Computed properties of YAu2GaAl (P4/nmm)

The starting structure is a calculated one from the Open Quantum Materials Database.

Method
The geometry is from r2SCAN (VASP, 450 eV cutoff) under symmetry constraints. Single-point runs followed with TM (VASP). Values from PBEsol (VASP) and the machine-learned potential PET-MAD-S 1.6 follow a separate relaxation.

Computing times, on virtual CPUs of a shared Intel Xeon server
Method | k-points | One run
r2SCAN (VASP) | 8×8×3 | not given
PBEsol (VASP) | 8×8×3 | not given
SCAN (GPAW) | 8×8×3 | 3.9 min on 6 CPUs
TM (VASP) | 8×8×3 | not given
PET-MAD-S 1.6 | n/a | under 1 s on 1 CPU
One run is the wall time to compute the 10-atom cell from scratch, at fixed geometry with those k-points, plus any analysis of its bands, orbitals and charges, which differs between methods.

Optical values are for the mean permittivity over polarisations, from direct transitions, broadened by 0.1 eV or more, and lack excitons, local fields and phonons. They have a k-mesh of their own (14×14×6), which can leave them a few per cent off. Free electrons have Gaussian fillings of 0.2 eV here, and an assumed damping of 0.1 eV. In tests on known metals, the reflectance of orange or red light was typically 5 points off, but up to 30 in coloured ones such as copper and gold. In tests on known crystals, the index and extinction at 193 nm were typically 0.1 off, and at times 0.6. TM is Tao and Mo's meta-GGA, which comes from an expansion of the density matrix. The density of states is a broadened average over interpolated bands, and can be 20% or more from the value at the Fermi level itself.

Structure
{"space_group": "P4/nmm (No. 129, origin choice 1)", "abc_angstrom": [4.278, 4.278, 10.65], "angles": [90, 90, 90], "sites": [["Al", "2b", 0, 0, 0.5], ["Ga", "2c", 0, 0.5, 0.1369], ["Y", "2c", 0.5, 0, 0.2454], ["Au", "2a", 0, 0, 0], ["Au", "2c", 0, 0.5, 0.3688]]}

Properties
Property | r2SCAN | PBEsol | PET-MAD-S 1.6 | TM
Formation energy (eV/atom) | −0.752 | −0.709 | −0.748 | n/a
Volume per atom (Å³) | 19.49 | 19.16 | 19.43 | n/a
Reflectance at 589 nm (%) | 53.2 | 50.4 | n/a | 51.0
Refractive index at 589 nm | 2.00 | 2.40 | n/a | 2.34
Extinction coefficient at 193 nm | 2.12 | 1.91 | n/a | 1.87
Bulk modulus (GPa) | n/a | n/a | 105 | n/a
Density of states at E_F (states/eV per atom) | 0.44 | 0.49 | n/a | 0.48

It has no band gap in r2SCAN.

Stability
At 0 K, PET-MAD-S 1.6 finds no imaginary vibration in a supercell of 40 atoms.